Tetragonal Sr8BaLaZn2 from first principles

This crystal was modelled from Sr4CaZn (P4/mmm) by replacing Ca by La, then replacing 50% of the La by Ba in an ordered pattern.

Method
The geometry is from r2SCAN (500 eV cutoff) under symmetry constraints. Values from the hybrid HSE06, PBEsol and the machine-learned potential MACE-MPA-0 follow a separate relaxation.

Computing times, on virtual CPUs of a shared AMD EPYC server
Method | k-points | One run
r2SCAN | 5×5×5 | 1.7 min on 1 CPU
PBEsol | 5×5×5 | 63 s on 1 CPU
r2SCAN+SOC | 5×5×5 | 92 s on 4 CPUs
HSE06 | 5×5×5 | 53 s on 12 CPUs
MACE-MPA-0 | n/a | under 1 s on 1 CPU
One run is the wall time to compute the 12-atom cell from scratch, at fixed geometry with those k-points, plus any analysis of its bands, orbitals and charges, which differs between methods.

HSE06 tends to make a metal's bands too wide and its moments too large, so a GGA is often nearer to measurement. The density of states is a broadened average over interpolated bands, and can be 20% or more from the value at the Fermi level itself.

Structure
data_Sr8BaLaZn2
_symmetry_space_group_name_H-M 'I4/mmm'
_symmetry_Int_Tables_number 139
_cell_length_a 5.675
_cell_length_b 5.675
_cell_length_c 34.002
_cell_angle_alpha 90
_cell_angle_beta 90
_cell_angle_gamma 90
loop_
_atom_site_label
_atom_site_fract_x
_atom_site_fract_y
_atom_site_fract_z
Ba1 0 0 0
La1 0 0 0.5
Zn1 0 0.5 0.25
Sr1 0 0 0.1954
Sr2 0 0 0.3049
Sr3 0 0.5 0.0952

Stability
At 0 K, r2SCAN finds no imaginary vibration at the zone centre. Its r2SCAN energy of mixing from Sr4LaZn and Sr4BaZn in the P4/mmm structure is +22 meV/atom.

Properties
Property | r2SCAN | HSE06 | PBEsol | MACE-MPA-0
Formation energy (eV/atom) | 0.014 | 0.026 | 0.018 | −0.012
Volume per atom (Å³) | 45.63 | 46.97 | 41.78 | 44.35
Bulk modulus (GPa) | n/a | n/a | 16 | 18
Density of states within 0.4 eV of E_F (states/eV per atom) | 1.28 | 1.13 | 1.31 | n/a
Shear modulus (GPa) | n/a | n/a | 9 | 10
Debye temperature from elasticity (K) | n/a | n/a | 151 | 156

It has no band gap in r2SCAN. It has none in HSE06 either.